Relaxed structures: LuVO4

In LuVO4, every Lu atom was replaced by Y or In. Each began in the structure of LuVO4, and the atoms and the lattice relaxed within its symmetry.

LuVO4 (I41/amd), relaxed in PBE (SIESTA):
{"group": "I4_1/amd", "origin": 2, "cell": {"a": 7.096, "c": 6.279}, "sites": [["Lu", "4b", 0, 0.25, 0.375], ["O", "16h", 0, 0.0631, 0.6997], ["V", "4a", 0, 0.25, 0.875]]}

InVO4 (I41/amd), unstable to distortion according to a learned potential, relaxed in PBEsol (VASP):
{"group": "I4_1/amd", "origin": 2, "cell": {"a": 6.816, "c": 6.322}, "sites": [["In", "4b", 0, 0.25, 0.375], ["O", "16h", 0, 0.0544, 0.7051], ["V", "4a", 0, 0.25, 0.875]]}

InVO4 (I41/amd), unstable to distortion according to a learned potential, relaxed in PBE (SIESTA):
{"group": "I4_1/amd", "origin": 2, "cell": {"a": 6.922, "c": 6.434}, "sites": [["In", "4b", 0, 0.25, 0.375], ["O", "16h", 0, 0.0562, 0.7059], ["V", "4a", 0, 0.25, 0.875]]}

InVO4 (I41/amd), held on the lattice of LuVO4, relaxed in PBEsol (VASP):
{"group": "I4_1/amd", "origin": 2, "cell": {"a": 7.018, "c": 6.187}, "sites": [["In", "4b", 0, 0.25, 0.375], ["O", "16h", 0, 0.0569, 0.7037], ["V", "4a", 0, 0.25, 0.875]]}
